Relaxed structures from a DFT study of Sb on S's site in MoS2 (R3m)

They can include metastable forms and reference structures, such as a clean host or a free molecule. Learned potentials proposed many of the starting structures, and made any amorphous part.

A periodic cell (Mo16S31Sb, net moment 1 μB), relaxed in DD-RSH-CAM:
48
Lattice="6.3508 -3.6667 -6.1949 0 7.3333 -6.1949 6.3508 3.6667 6.1949" pbc="T T T"
S 6.353 3.672 -7.666
S 4.772 6.423 -7.73
S 7.932 6.423 -7.73
Mo 6.353 1.788 -6.217
Mo 4.726 4.593 -6.192
Mo 7.979 4.593 -6.191
Mo 6.353 7.338 -6.183
S 6.353 -1.834 -4.686
S 4.757 0.911 -4.675
S 7.949 0.912 -4.675
S 3.154 3.667 -4.662
S 9.551 3.666 -4.661
S 1.587 6.416 -4.683
S 4.76 6.43 -4.659
S 7.945 6.43 -4.659
S 11.119 6.415 -4.682
Sb 6.353 3.672 -4.213
S 1.592 -0.916 -1.551
S 3.178 1.831 -1.555
S 9.526 1.83 -1.554
S 6.352 7.335 -1.558
S 6.352 1.823 -1.535
S 1.602 4.578 -1.549
S 4.755 4.581 -1.544
S 7.95 4.581 -1.544
S 11.104 4.577 -1.55
S 3.18 7.321 -1.545
S 9.525 7.322 -1.546
Mo 3.179 0.003 -0.014
Mo 9.527 0.003 -0.013
Mo 1.596 2.743 -0.019
Mo 4.769 2.749 -0.02
Mo 7.937 2.749 -0.02
Mo 11.11 2.743 -0.019
Mo 3.183 5.501 -0.006
Mo 6.353 5.496 -0.027
Mo 9.526 5.502 -0.007
Mo 4.772 8.243 -0.023
Mo 7.934 8.244 -0.024
S 3.182 1.837 1.518
S 9.524 1.837 1.518
S 6.353 1.85 1.528
S 4.775 4.584 1.519
S 7.932 4.585 1.518
S 6.353 7.332 1.512
S 4.762 2.75 4.644
S 6.352 5.499 4.642
Mo 6.353 3.663 6.175

A periodic cell (Mo16S31Sb, charge -1), relaxed in DD-RSH-CAM:
48
Lattice="6.3508 -3.6667 -6.1949 0 7.3333 -6.1949 6.3508 3.6667 6.1949" pbc="T T T"
S 6.353 3.668 -7.673
Mo 3.177 1.828 -6.188
Mo 6.353 1.791 -6.207
Mo 4.731 4.604 -6.206
Mo 7.976 4.604 -6.205
S 6.353 -1.837 -4.684
S 4.762 0.902 -4.663
S 7.944 0.902 -4.663
S 3.169 3.67 -4.663
S 9.537 3.669 -4.663
S 1.589 6.415 -4.684
S 4.757 6.428 -4.662
S 7.948 6.428 -4.662
S 11.117 6.414 -4.684
Sb 6.352 3.664 -4.225
S 1.593 -0.919 -1.551
S 0.002 1.835 -1.552
S 3.182 1.836 -1.557
S 9.522 1.836 -1.557
S 6.353 7.332 -1.556
S 4.76 10.08 -1.551
S 4.776 -0.904 -1.545
S 7.929 -0.904 -1.545
S 6.352 1.817 -1.543
S 1.603 4.584 -1.548
S 4.75 4.592 -1.542
S 7.955 4.592 -1.542
S 11.102 4.584 -1.547
S 3.182 7.317 -1.541
S 9.524 7.317 -1.543
Mo 3.181 0.005 -0.019
Mo 6.353 0.007 0.008
Mo 9.526 0.005 -0.019
Mo 1.597 2.745 -0.019
Mo 11.109 2.745 -0.02
Mo 4.77 2.751 -0.02
Mo 7.936 2.751 -0.02
Mo 3.18 5.494 0.007
Mo 6.353 5.495 -0.021
Mo 4.77 8.242 -0.02
Mo 7.937 8.243 -0.02
S 3.182 1.833 1.517
S 6.353 1.845 1.528
S 9.524 1.834 1.518
S 4.775 4.578 1.525
S 7.931 4.578 1.524
S 6.354 7.328 1.518
Mo 6.353 3.664 6.172
